Relaxed structures: Fe2Co2Ni

A uniaxial stress strained Fe2Co2Ni along [11-20]. Positive strain is tensile. The atoms and the rest of the lattice relaxed, so that the only stress is the imposed one.

Fe2Co2Ni (R3m), spin-polarized, unstable to distortion according to a learned potential, relaxed in PBEsol (VASP):
{"group": "R3m", "cell": {"a": 2.465, "c": 30.528}, "sites": [["Co", "3a", 0, 0, 0.4007], ["Co", "3a", 0, 0, 0.7981], ["Fe", "3a", 0, 0, 0.1986], ["Fe", "3a", 0, 0, 0.6015], ["Ni", "3a", 0, 0, 0.001]]}

Fe2Co2Ni (R3m), -1.5% uniaxial strain along [11-20], spin-polarized, relaxed in PBEsol (VASP):
{"group": "Cm", "cell": {"a": 4.312, "b": 2.428, "c": 10.33, "beta": 99.88}, "sites": [["Co", "2a", 0.0983, 0.5, 0.7977], ["Co", "2a", 0.189, 0, 0.6055], ["Fe", "2a", 0.2903, 0.5, 0.4038], ["Fe", "2a", 0.4151, 0, 0.1958], ["Ni", "2a", 0.0073, 0, 0.9971]]}

Fe2Co2Ni (R3m), +1.5% uniaxial strain along [11-20], other dimensions held, spin-polarized, relaxed in PBEsol (VASP):
{"group": "Cm", "cell": {"a": 4.27, "b": 2.502, "c": 10.276, "beta": 97.96}, "sites": [["Co", "2a", 0.2999, 0.5, 0.3941], ["Co", "2a", 0.4007, 0, 0.2023], ["Fe", "2a", 0.0986, 0.5, 0.8047], ["Fe", "2a", 0.2014, 0, 0.5958], ["Ni", "2a", 0.4994, 0.5, 0.003]]}
